Relaxed structures: PdSi

In PdSi, one Pd atom in 16 was replaced by Mn, Cd or In. All runs used one cell of 32 atoms, in which the atoms and the lattice relaxed.

Mn substituting for Pd in PdSi (Pnma), 1 in 16, relaxed in r2SCAN:
32
Lattice="-5.5733 0 -6.1601 5.5523 0 -6.1409 5.5628 -6.8069 0.0096" pbc="T T T"
Pd -0.052 -0.769 -11.097
Pd 2.745 -4.232 -10.411
Si 0.928 -2.557 -9.675
Si 6.651 -5.956 -9.56
Si 4.555 -4.23 -8.776
Si -1.008 -0.875 -8.786
Pd 2.806 -5.956 -8.053
Mn 8.363 -5.956 -7.996
Pd 2.771 -2.55 -8.041
Pd 5.565 -5.956 -7.335
Pd -0.001 -2.595 -7.334
Pd 5.562 -2.51 -7.324
Si 1.793 -4.251 -6.564
Si 7.398 -4.334 -6.637
Si -3.769 -0.854 -6.574
Si 1.835 -0.771 -6.647
Si 9.223 -5.956 -5.819
Si 3.75 -5.956 -5.699
Si 3.781 -2.557 -5.708
Si -1.782 -2.548 -5.717
Pd 5.568 -4.288 -4.968
Pd 0.005 -0.817 -4.978
Pd -0.041 -4.337 -4.946
Pd -2.804 -0.879 -4.258
Pd 2.755 -0.873 -4.261
Pd 2.758 -4.226 -4.249
Si 6.579 -5.956 -3.502
Si 0.939 -2.548 -3.524
Si 4.483 -4.346 -2.582
Si -1.079 -0.759 -2.591
Pd 2.782 -2.555 -1.891
Pd 5.608 -5.956 -1.16

Mn substituting for Pd in PdSi (Pnma), 1 in 16, relaxed in PBEsol:
32
Lattice="-5.5563 0 -6.1201 5.5357 0 -6.1013 5.546 -6.7687 0.0094" pbc="T T T"
Pd -0.062 -0.756 -11.032
Pd 2.727 -4.209 -10.338
Si 0.928 -2.542 -9.619
Si 6.633 -5.923 -9.503
Si 4.539 -4.209 -8.713
Si -1.007 -0.868 -8.723
Pd 2.806 -5.923 -8.006
Mn 8.342 -5.923 -7.954
Pd 2.775 -2.537 -7.996
Pd 5.551 -5.923 -7.278
Pd 0.014 -2.578 -7.277
Pd 5.56 -2.498 -7.268
Si 7.365 -4.305 -6.604
Si 1.819 -0.771 -6.614
Si 1.787 -4.226 -6.526
Si -3.759 -0.85 -6.535
Si 9.2 -5.923 -5.778
Si -1.768 -2.539 -5.673
Si 3.778 -2.538 -5.664
Si 3.74 -5.923 -5.648
Pd -0.006 -0.814 -4.954
Pd -0.051 -4.321 -4.922
Pd 5.54 -4.263 -4.945
Pd 2.74 -4.196 -4.214
Pd -2.806 -0.88 -4.223
Pd 2.737 -0.868 -4.227
Si 6.561 -5.923 -3.486
Si 0.938 -2.535 -3.508
Si 4.472 -4.321 -2.561
Si -1.074 -0.755 -2.571
Pd 2.786 -2.54 -1.886
Pd 5.605 -5.923 -1.147

Cd substituting for Pd in PdSi (Pnma), 1 in 16, relaxed in r2SCAN:
32
Lattice="-5.6025 0 -6.1813 5.6193 0 -6.1968 5.6109 -6.9186 -0.0077" pbc="T T T"
Pd -0.021 -0.917 -11.224
Pd 2.8 -4.307 -10.423
Si 6.455 -6.054 -9.854
Si 1.026 -2.575 -9.722
Si 4.63 -4.336 -8.838
Si -0.981 -0.853 -8.83
Cd 8.459 -6.054 -8.212
Pd 2.812 -6.054 -8.079
Pd 2.847 -2.558 -8.105
Pd 5.647 -6.054 -7.406
Pd 5.641 -2.65 -7.358
Pd 0.03 -2.539 -7.35
Si 1.808 -4.304 -6.653
Si -3.803 -0.885 -6.645
Si 7.446 -4.252 -6.535
Si 1.836 -0.937 -6.528
Si 3.814 -6.054 -5.768
Si 3.782 -2.617 -5.752
Si 9.424 -6.054 -5.681
Si -1.829 -2.572 -5.744
Pd -0.03 -4.272 -5.035
Pd 5.594 -4.34 -5.008
Pd -0.017 -0.849 -5
Pd 2.801 -4.357 -4.308
Pd -2.81 -0.832 -4.3
Pd 2.791 -0.882 -4.234
Si 6.599 -6.054 -3.524
Si 1.017 -2.614 -3.533
Si 4.732 -4.212 -2.698
Si -0.879 -0.977 -2.69
Pd 2.839 -2.631 -1.916
Pd 5.586 -6.054 -1.22

Cd substituting for Pd in PdSi (Pnma), 1 in 16, relaxed in PBEsol:
32
Lattice="-5.5809 0 -6.1294 5.5973 0 -6.1444 5.5891 -6.8891 -0.0075" pbc="T T T"
Pd -0.031 -0.916 -11.139
Pd 2.777 -4.286 -10.33
Si 6.445 -6.028 -9.779
Si 1.026 -2.562 -9.652
Si 4.606 -4.316 -8.754
Si -0.983 -0.85 -8.747
Cd 8.442 -6.028 -8.136
Pd 2.816 -6.028 -8.026
Pd 2.846 -2.541 -8.044
Pd 5.643 -6.028 -7.333
Pd 5.629 -2.639 -7.29
Pd 0.04 -2.527 -7.282
Si 1.797 -4.286 -6.611
Si -3.792 -0.88 -6.603
Si 7.407 -4.244 -6.493
Si 1.818 -0.923 -6.486
Si 3.799 -6.028 -5.719
Si -1.819 -2.558 -5.685
Si 3.77 -2.608 -5.692
Si 9.401 -6.028 -5.611
Pd -0.039 -4.251 -5.002
Pd 5.557 -4.322 -4.972
Pd -0.032 -0.844 -4.965
Pd 2.774 -4.345 -4.26
Pd -2.815 -0.822 -4.252
Pd 2.769 -0.881 -4.193
Si 6.577 -6.028 -3.505
Si 1.018 -2.605 -3.515
Si 4.707 -4.196 -2.664
Si -0.882 -0.971 -2.657
Pd 2.838 -2.626 -1.907
Pd 5.578 -6.028 -1.198

In substituting for Pd in PdSi (Pnma), 1 in 16, relaxed in r2SCAN:
32
Lattice="-5.5947 0 -6.1655 5.6123 0 -6.1815 5.6035 -6.9889 -0.008" pbc="T T T"
Pd -0.015 -0.937 -11.196
Pd 2.799 -4.36 -10.404
Si 6.406 -6.115 -9.842
Si 1.029 -2.615 -9.706
Si 4.623 -4.381 -8.807
Si -0.98 -0.86 -8.799
In 8.438 -6.115 -8.167
Pd 2.795 -6.115 -8.058
Pd 2.85 -2.629 -8.091
Pd 5.613 -6.115 -7.397
Pd 5.636 -2.679 -7.338
Pd 0.032 -2.563 -7.33
Si 1.809 -4.354 -6.636
Si -3.795 -0.888 -6.628
Si 7.444 -4.25 -6.524
Si 1.841 -0.991 -6.516
Si 3.797 -6.115 -5.744
Si -1.828 -2.602 -5.728
Si 3.775 -2.64 -5.736
Si 9.452 -6.115 -5.616
Pd 5.582 -4.395 -5.006
Pd -0.024 -4.305 -5.023
Pd -0.021 -0.846 -4.998
Pd 2.8 -4.384 -4.29
Pd -2.804 -0.858 -4.282
Pd 2.79 -0.882 -4.23
Si 6.583 -6.115 -3.528
Si 1.02 -2.627 -3.533
Si 4.74 -4.236 -2.698
Si -0.864 -1.005 -2.69
Pd 2.841 -2.612 -1.918
Pd 5.571 -6.115 -1.22

In substituting for Pd in PdSi (Pnma), 1 in 16, relaxed in PBEsol:
32
Lattice="-5.5674 0 -6.1117 5.5848 0 -6.1275 5.5761 -6.9675 -0.0079" pbc="T T T"
Pd -0.027 -0.938 -11.111
Pd 2.772 -4.342 -10.304
Si 6.386 -6.097 -9.775
Si 1.028 -2.6 -9.636
Si 4.595 -4.368 -8.719
Si -0.981 -0.858 -8.711
In 8.416 -6.097 -8.104
Pd 2.8 -6.097 -8.002
Pd 2.847 -2.604 -8.026
Pd 5.61 -6.097 -7.321
Pd 5.619 -2.676 -7.267
Pd 0.043 -2.549 -7.259
Si 1.795 -4.338 -6.597
Si -3.781 -0.888 -6.589
Si 7.399 -4.254 -6.476
Si 1.823 -0.971 -6.468
Si 3.779 -6.097 -5.693
Si -1.816 -2.589 -5.662
Si 3.76 -2.636 -5.67
Si 9.408 -6.097 -5.548
Pd 5.538 -4.385 -4.967
Pd -0.036 -4.288 -4.992
Pd -0.038 -0.84 -4.959
Pd 2.77 -4.381 -4.242
Pd 2.763 -0.884 -4.184
Pd -2.807 -0.845 -4.234
Si 6.556 -6.097 -3.505
Si 1.02 -2.625 -3.516
Si 4.716 -4.219 -2.661
Si -0.86 -1.007 -2.653
Pd 2.838 -2.621 -1.907
Pd 5.559 -6.097 -1.197
